Relaxed structures: Pt4SiGe3

Biaxial strain was applied to Pt4SiGe3 in the (100) plane. Positive strain is tensile. Indices refer to the conventional cell of the ordered crystal (Pm). The atoms and the rest of the lattice relaxed, so that the only stress is the imposed one.

Pt4SiGe3 (Pm), relaxed in rSCAN (VASP):
{"group": "Pm", "cell": {"a": 5.764, "b": 3.668, "c": 6.105, "beta": 90.2}, "sites": [["Ge", "1a", 0.1871, 0, 0.5855], ["Ge", "1b", 0.3136, 0.5, 0.0848], ["Ge", "1b", 0.8155, 0.5, 0.4131], ["Pt", "1a", 0.4993, 0, 0.3035], ["Pt", "1a", 0.9907, 0, 0.1835], ["Pt", "1b", 0.5114, 0.5, 0.7052], ["Pt", "1b", 0.997, 0.5, 0.808], ["Si", "1a", 0.6854, 0, 0.9164]]}

Pt4SiGe3 (Pm), +1% biaxial strain in the (100) plane, relaxed in optB88-vdW (CP2K):
{"group": "Pm", "cell": {"a": 5.805, "b": 3.775, "c": 6.248, "beta": 90.16}, "sites": [["Ge", "1a", 0.1911, 0, 0.5897], ["Ge", "1b", 0.3105, 0.5, 0.0884], ["Ge", "1b", 0.8115, 0.5, 0.4093], ["Pt", "1a", 0.4965, 0, 0.3018], ["Pt", "1a", 0.9869, 0, 0.1817], ["Pt", "1b", 0.5147, 0.5, 0.7094], ["Pt", "1b", 0.9987, 0.5, 0.8079], ["Si", "1a", 0.6902, 0, 0.9119]]}

Pt4SiGe3 (Pm), +2% biaxial strain in the (100) plane, relaxed in optB88-vdW (CP2K):
{"group": "Pm", "cell": {"a": 5.745, "b": 3.813, "c": 6.31, "beta": 90.09}, "sites": [["Ge", "1a", 0.1919, 0, 0.591], ["Ge", "1b", 0.3103, 0.5, 0.0894], ["Ge", "1b", 0.8099, 0.5, 0.4083], ["Pt", "1a", 0.4943, 0, 0.3008], ["Pt", "1a", 0.9858, 0, 0.1817], ["Pt", "1b", 0.0004, 0.5, 0.8078], ["Pt", "1b", 0.515, 0.5, 0.7109], ["Si", "1a", 0.6923, 0, 0.91]]}

Pt4SiGe3 (Pm), +3% biaxial strain in the (100) plane, relaxed in r2SCAN (VASP):
{"group": "Pm", "cell": {"a": 5.584, "b": 3.782, "c": 6.284, "beta": 90.02}, "sites": [["Ge", "1a", 0.1891, 0, 0.4111], ["Ge", "1b", 0.313, 0.5, 0.9124], ["Ge", "1b", 0.8114, 0.5, 0.5896], ["Pt", "1a", 0.4949, 0, 0.6997], ["Pt", "1a", 0.9887, 0, 0.8157], ["Pt", "1b", 0.0004, 0.5, 0.1922], ["Pt", "1b", 0.5115, 0.5, 0.2911], ["Si", "1a", 0.6911, 0, 0.0882]]}

Pt4SiGe3 (Pm), +3% biaxial strain in the (100) plane, relaxed in PBEsol (VASP):
{"group": "Pm", "cell": {"a": 5.537, "b": 3.779, "c": 6.235, "beta": 90.01}, "sites": [["Ge", "1a", 0.1861, 0, 0.5907], ["Ge", "1b", 0.3162, 0.5, 0.0893], ["Ge", "1b", 0.8145, 0.5, 0.4088], ["Pt", "1a", 0.4978, 0, 0.3035], ["Pt", "1a", 0.9918, 0, 0.1825], ["Pt", "1b", 0.5077, 0.5, 0.7048], ["Pt", "1b", 0.997, 0.5, 0.8108], ["Si", "1a", 0.6887, 0, 0.9096]]}

Pt4SiGe3 (Pm), +3% biaxial strain in the (100) plane, relaxed in rSCAN (VASP):
{"group": "Pm", "cell": {"a": 5.591, "b": 3.778, "c": 6.289, "beta": 90.01}, "sites": [["Ge", "1a", 0.189, 0, 0.5891], ["Ge", "1b", 0.3132, 0.5, 0.0877], ["Ge", "1b", 0.8115, 0.5, 0.4102], ["Pt", "1a", 0.4939, 0, 0.3011], ["Pt", "1a", 0.9877, 0, 0.1838], ["Pt", "1b", 0.0015, 0.5, 0.8079], ["Pt", "1b", 0.5124, 0.5, 0.7087], ["Si", "1a", 0.6909, 0, 0.9115]]}

Pt4SiGe3 (Pm), +3% biaxial strain in the (100) plane, relaxed in optB88-vdW (CP2K):
{"group": "Pm", "cell": {"a": 5.688, "b": 3.85, "c": 6.372, "beta": 90.01}, "sites": [["Ge", "1a", 0.1932, 0, 0.4076], ["Ge", "1b", 0.3097, 0.5, 0.9095], ["Ge", "1b", 0.8079, 0.5, 0.5928], ["Pt", "1a", 0.4921, 0, 0.7005], ["Pt", "1a", 0.9845, 0, 0.8182], ["Pt", "1b", 0.0022, 0.5, 0.1925], ["Pt", "1b", 0.5156, 0.5, 0.287], ["Si", "1a", 0.6948, 0, 0.0919]]}

Pt4SiGe3 (Pm), +3% biaxial strain in the (100) plane, other dimensions held, relaxed in r2SCAN (VASP):
{"group": "Pm", "cell": {"a": 5.754, "b": 3.782, "c": 6.284, "beta": 90.19}, "sites": [["Ge", "1a", 0.191, 0, 0.5879], ["Ge", "1b", 0.3102, 0.5, 0.0868], ["Ge", "1b", 0.8097, 0.5, 0.4107], ["Pt", "1a", 0.4917, 0, 0.2997], ["Pt", "1a", 0.9838, 0, 0.1841], ["Pt", "1b", 0.0046, 0.5, 0.8055], ["Pt", "1b", 0.5179, 0.5, 0.712], ["Si", "1a", 0.6911, 0, 0.9134]]}

Pt4SiGe3 (Pm), +3% biaxial strain in the (100) plane, other dimensions held, relaxed in PBEsol (VASP):
{"group": "Pm", "cell": {"a": 5.714, "b": 3.779, "c": 6.235, "beta": 90.19}, "sites": [["Ge", "1a", 0.1893, 0, 0.5896], ["Ge", "1b", 0.3125, 0.5, 0.0882], ["Ge", "1b", 0.8122, 0.5, 0.4096], ["Pt", "1a", 0.4959, 0, 0.302], ["Pt", "1a", 0.9882, 0, 0.183], ["Pt", "1b", 0.5128, 0.5, 0.7075], ["Pt", "1b", 0.9994, 0.5, 0.8087], ["Si", "1a", 0.6898, 0, 0.9115]]}

Pt4SiGe3 (Pm), +3% biaxial strain in the (100) plane, other dimensions held, relaxed in optB88-vdW (CP2K):
{"group": "Pm", "cell": {"a": 5.868, "b": 3.85, "c": 6.372, "beta": 90.22}, "sites": [["Ge", "1a", 0.1954, 0, 0.5919], ["Ge", "1b", 0.3068, 0.5, 0.0899], ["Ge", "1b", 0.8062, 0.5, 0.407], ["Pt", "1a", 0.4892, 0, 0.2997], ["Pt", "1a", 0.9793, 0, 0.1808], ["Pt", "1b", 0.0059, 0.5, 0.8054], ["Pt", "1b", 0.5227, 0.5, 0.7157], ["Si", "1a", 0.6944, 0, 0.9096]]}
